Relaxed structures: HfNi2Si2

In HfNi2Si2, every Hf atom was replaced by Zr, Nb or Ta. Each began in the structure of HfNi2Si2, and the atoms and the lattice relaxed within its symmetry.

HfNi2Si2 (I4/mmm), relaxed in AM05 (VASP):
{"group": "I4/mmm", "cell": {"a": 3.702, "c": 9.611}, "sites": [["Hf", "2a", 0, 0, 0], ["Ni", "4d", 0, 0.5, 0.25], ["Si", "4e", 0, 0, 0.381]]}

HfNi2Si2 (I4/mmm), relaxed in MS-PBEl (VASP):
{"group": "I4/mmm", "cell": {"a": 3.731, "c": 9.577}, "sites": [["Hf", "2a", 0, 0, 0], ["Ni", "4d", 0, 0.5, 0.25], ["Si", "4e", 0, 0, 0.3805]]}

ZrNi2Si2 (I4/mmm), relaxed in BLYP (SIESTA):
{"group": "I4/mmm", "cell": {"a": 3.854, "c": 9.793}, "sites": [["Ni", "4d", 0, 0.5, 0.25], ["Si", "4e", 0, 0, 0.3794], ["Zr", "2a", 0, 0, 0]]}

NbNi2Si2 (I4/mmm), relaxed in AM05 (VASP):
{"group": "I4/mmm", "cell": {"a": 3.568, "c": 9.928}, "sites": [["Nb", "2a", 0, 0, 0], ["Ni", "4d", 0, 0.5, 0.25], ["Si", "4e", 0, 0, 0.3843]]}

TaNi2Si2 (I4/mmm), relaxed in AM05 (VASP):
{"group": "I4/mmm", "cell": {"a": 3.559, "c": 9.894}, "sites": [["Ni", "4d", 0, 0.5, 0.25], ["Si", "4e", 0, 0, 0.3847], ["Ta", "2a", 0, 0, 0]]}

TaNi2Si2 (I4/mmm), relaxed in MS-PBEl (VASP):
{"group": "I4/mmm", "cell": {"a": 3.576, "c": 9.893}, "sites": [["Ni", "4d", 0, 0.5, 0.25], ["Si", "4e", 0, 0, 0.3846], ["Ta", "2a", 0, 0, 0]]}

TaNi2Si2 (I4/mmm), held on the lattice of HfNi2Si2, relaxed in AM05 (VASP):
{"group": "I4/mmm", "cell": {"a": 3.702, "c": 9.608}, "sites": [["Ni", "4d", 0, 0.5, 0.25], ["Si", "4e", 0, 0, 0.3808], ["Ta", "2a", 0, 0, 0]]}

TaNi2Si2 (I4/mmm), held on the lattice of HfNi2Si2, relaxed in r2SCAN+rVV10 (our DFT code):
{"group": "I4/mmm", "cell": {"a": 3.713, "c": 9.609}, "sites": [["Ni", "4d", 0, 0.5, 0.25], ["Si", "4e", 0, 0, 0.3806], ["Ta", "2a", 0, 0, 0]]}

TaNi2Si2 (I4/mmm), held on the lattice of HfNi2Si2, relaxed in BLYP (SIESTA):
{"group": "I4/mmm", "cell": {"a": 3.822, "c": 9.774}, "sites": [["Ni", "4d", 0, 0.5, 0.25], ["Si", "4e", 0, 0, 0.3806], ["Ta", "2a", 0, 0, 0]]}
